Tetragonal AgCuTl2S4 from first principles

This crystal was built from AgCuIn2S4 (I-4) by replacing In by Tl.

Method
We optimised the atoms and lattice with plane-wave PBEsol, keeping the symmetry. For comparison we relaxed it with the machine-learned potential MACE-MPA-0.

Computing times, on virtual CPUs of a shared Intel Xeon (Granite Rapids) server
Method | k-points | One run
PBEsol | 6×6×6 | 82 s on 1 CPU
r2SCAN | 6×6×6 | 3.1 min on 2 CPUs
HSE03 | 3×3×3 | 2.9 min on 1 CPU
MACE-MPA-0 | n/a | under 1 s on 1 CPU
One run is the wall time to compute the 8-atom cell from scratch, at fixed geometry with those k-points, plus any analysis of its bands, orbitals and charges, which differs between methods.

The formation energy's elemental references include the S8 molecule.

Properties
Method | Formation energy (eV/atom) | Volume per atom (Å³) | Bulk modulus (GPa) | Highest TO phonon at Γ (cm⁻¹)
PBEsol | −0.209 | 23.29 | 62 | 286
MACE-MPA-0 | −0.188 | 24.56 | 47 | 264

It has no band gap in PBEsol.

Stability
At 0 K, PBEsol finds no imaginary vibration at the zone centre.

Structure
The crystal is tetragonal (I-4). Its primitive cell in POSCAR format:
AgCuTl2S4
1.0
-2.8412 2.8412 5.7697
2.8412 -2.8412 5.7697
2.8412 2.8412 -5.7697
S Cu Ag Tl
4 1 1 2
Direct
0.6506 0.6631 0.5483
0.1148 0.1023 0.4517
0.8977 0.3494 0.0125
0.3369 0.8852 0.9875
0 0 0
0.25 0.75 0.5
0.75 0.25 0.5
0.5 0.5 0

Tl has 4 S at 2.57 to 2.59 Å; Cu has 4 S at 2.26 Å; Ag has 4 S at 2.49 Å.